Crystal record: CdAgPO4 (Cmcm)

This crystal was built from CaAgPO4 (Cmcm; itself made from CaAgAsO4 by substitution) by replacing Ca by Cd.

How was it computed?
The geometry is from PBEsol (VASP, 520 eV cutoff) under symmetry constraints. Single-point runs followed with the hybrid HSE06@PBE (GPAW). Values from the machine-learned potential MACE-MPA-0+D3(BJ) follow a separate relaxation.

Computing times, on virtual CPUs of a shared server
Method | k-points | One run
PBEsol (VASP) | 5×5×4 | not given
LAK (VASP) | 5×5×4 | not given
HSE06@PBE (GPAW) | 3×3×2 | 3.2 min on 4 CPUs
MACE-MPA-0+D3(BJ) | n/a | under 1 s on 1 CPU
One run is the wall time to compute the 14-atom cell from scratch, at fixed geometry with those k-points, plus any analysis of its bands, orbitals and charges, which differs between methods.

The HSE06@PBE k-mesh misses a band edge, which was reached by a step of 0.16 eV along the PBEsol bands. The formation energy's elemental references include orthorhombic P.

What does the calculation predict?
Property | Method and value
Band gap (eV) | PBEsol gives 0.90, HSE06@PBE gives 2.72
Formation energy (eV/atom) | PBEsol gives −1.574, MACE-MPA-0+D3(BJ) gives −1.700
Volume per atom (Å³) | PBEsol gives 12.36, MACE-MPA-0+D3(BJ) gives 12.72
Bulk modulus (GPa) | MACE-MPA-0+D3(BJ) gives 105
Harmonic-mean electron mass (m_e) | PBEsol gives 0.350
Harmonic-mean hole mass (m_e) | PBEsol gives 1.47

In PBEsol the gap is indirect; the valence edge is mainly Ag d and O p; the conduction edge is mainly O s and Cd s.

What is known of its stability?
At 0 K, MACE-MPA-0+D3(BJ) finds no imaginary vibration in a supercell of 56 atoms.

Where are the atoms?
The crystal is orthorhombic, Cmcm (No. 63), with a = 5.567 Å, b = 9.044 Å, c = 6.876 Å. Its sites are O 8f (0, 0.243, 0.567), 8g (0.274, 0.054, 1/4); P 4c (0, 0.659, 1/4); Cd 4a (0, 0, 0); Ag 4c (0, 0.317, 1/4). Cd has 6 O at 2.25 to 2.35 Å; Ag has 4 O at 2.28 to 2.49 Å; P has 4 O at 1.54 to 1.58 Å.